Relaxed structures: MgHgS2

In MgHgS2, one Hg atom in 8 was replaced by Al, Zn or Au. All runs used one cell of 32 atoms, in which the atoms and the lattice relaxed.

Al substituting for Hg in MgHgS2 (P-4m2), 1 in 8, relaxed in PBE:
{"group": "I-42m", "cell": {"a": 11.754, "c": 11.451}, "sites": [["Al", "2b", 0, 0, 0.5], ["Hg", "2a", 0, 0, 0], ["Hg", "4c", 0, 0.5, 0], ["Hg", "8i", 0.2474, 0.2474, 0.0045], ["Mg", "16j", 0.0021, 0.2477, 0.7455], ["S", "8i", 0.1121, 0.1121, 0.3814], ["S", "8i", 0.1262, 0.1262, 0.8649], ["S", "16j", 0.1227, 0.3728, 0.1371]]}

Zn substituting for Hg in MgHgS2 (P-4m2), 1 in 8, relaxed in PBE:
{"group": "I-42m", "cell": {"a": 11.679, "c": 11.458}, "sites": [["Hg", "2a", 0, 0, 0], ["Hg", "4c", 0, 0.5, 0], ["Hg", "8i", 0.2463, 0.2463, 0.4985], ["Mg", "16j", 0, 0.2476, 0.7474], ["S", "8i", 0.1153, 0.1153, 0.3751], ["S", "8i", 0.1265, 0.1265, 0.8673], ["S", "16j", 0.1246, 0.3737, 0.135], ["Zn", "2b", 0, 0, 0.5]]}

Au substituting for Hg in MgHgS2 (P-4m2), 1 in 8, relaxed in PBE:
{"group": "I-42m", "cell": {"a": 11.687, "c": 11.551}, "sites": [["Au", "2b", 0, 0, 0.5], ["Hg", "2a", 0, 0, 0], ["Hg", "4c", 0, 0.5, 0], ["Hg", "8i", 0.2451, 0.2451, 0.4972], ["Mg", "16j", 0.0004, 0.2492, 0.7504], ["S", "8i", 0.1199, 0.1199, 0.3671], ["S", "8i", 0.1262, 0.1262, 0.8682], ["S", "16j", 0.1254, 0.3742, 0.6335]]}
